Computed properties of SrNbSbO6 (Cm)

This crystal was derived from BaNb2O6 (C2/m) by replacing 50% of the Nb by Sb in an ordered pattern, then replacing Ba by Sr.

How was it computed?
Structure relaxed by r2SCAN in our DFT code. Also run on that structure: the hybrid HSE06 (our DFT code). Relaxed separately: PBEsol (our DFT code).

Computing times, on virtual CPUs of a shared AMD EPYC server
Method | k-points | One run
r2SCAN (our DFT code) | 7×7×4 | 75 s on 1 CPU
PBEsol (our DFT code) | 7×7×4 | 57 s on 1 CPU
MS1 (VASP) | 7×7×4 | not given
r2SCAN (our DFT code, second run) | 7×7×4 | 2.1 min on 1 CPU
HSE06 (our DFT code) | 4×4×2 | 49 s on 1 CPU
DD-r2SCANH (VASP) | 4×4×2 | not given
HSE06+BSE (VASP) | 7×7×3 | not given
One run is the wall time to compute the 9-atom cell from scratch, at fixed geometry with those k-points, plus any analysis of its bands, orbitals and charges, which differs between methods. One run of DD-r2SCANH (VASP) leaves out the run for its permittivity. The time of a method with +BSE in its name includes its semilocal bands and screening, but not the run whose gap it borrows.

Spin-orbit coupling is left out of the properties listed below, though the crystal holds Sb.

Where are the atoms?
The crystal is monoclinic (Cm). Its primitive cell in POSCAR format:
SrNbSbO6
1.0
-2.0313 -1.9535 -4.6091
-2.0313 1.9535 -4.6091
7.5571 0 0.3328
O Sb Nb Sr
6 1 1 1
Direct
0.0114 0.0114 0.6775
0.9916 0.9916 0.3355
0.2911 0.2911 0.4379
0.6986 0.6986 0.5588
0.3338 0.3338 0.8605
0.6821 0.6821 0.1386
0.1725 0.1725 0.6095
0.8226 0.8226 0.3889
0.9964 0.9964 0.993

Sr has 6 O at 2.46 to 2.61 Å; Nb has 6 O at 1.79 to 2.17 Å; Sb has 6 O at 1.87 to 2.12 Å.

What does the calculation predict?
Property | Method and value
Band gap (eV) | r2SCAN gives 3.52, HSE06 gives 4.67, PBEsol gives 2.91
Formation energy (eV/atom) | r2SCAN gives −2.505, PBEsol gives −2.349
Volume per atom (Å³) | r2SCAN gives 14.83, PBEsol gives 14.75
Mean static permittivity | r2SCAN gives 12.1, PBEsol gives 13.1
Bulk modulus (GPa) | PBEsol gives 88
Harmonic-mean electron mass (m_e) | PBEsol gives 0.709

In r2SCAN the valence edge is mainly O p. The hybrid DD-r2SCANH in the program VASP disagrees on the band gap, giving 5.92 eV. Excitons were added by the Bethe-Salpeter equation (HSE06+BSE, in VASP), on PBEsol bands moved rigidly to the gap of HSE06. In tests, such excitons' binding energies lay up to 35% above those of published calculations. The ions are held still. In a polar crystal their screening weakens the real binding, at times severalfold if it is well under 1 eV. The equation's k-mesh and limited bands can put its refractive index 5% off, or 10% near the absorption edge. HSE06's gap is often 1 to 3 eV too narrow in a wide-gap crystal, and about 1 eV in a thin film, which puts the excitons too low by as much, and an index up to 15% too high. In HSE06+BSE, the lowest direct exciton's binding energy is 1.08 eV, the lowest bright exciton's energy is 3.66 eV and the mean refractive index at 589 nm is 2.05. The binding energy counts from the smallest direct gap, and that exciton is bright.

What is known of its stability?
At 0 K, r2SCAN finds no imaginary vibration at the zone centre.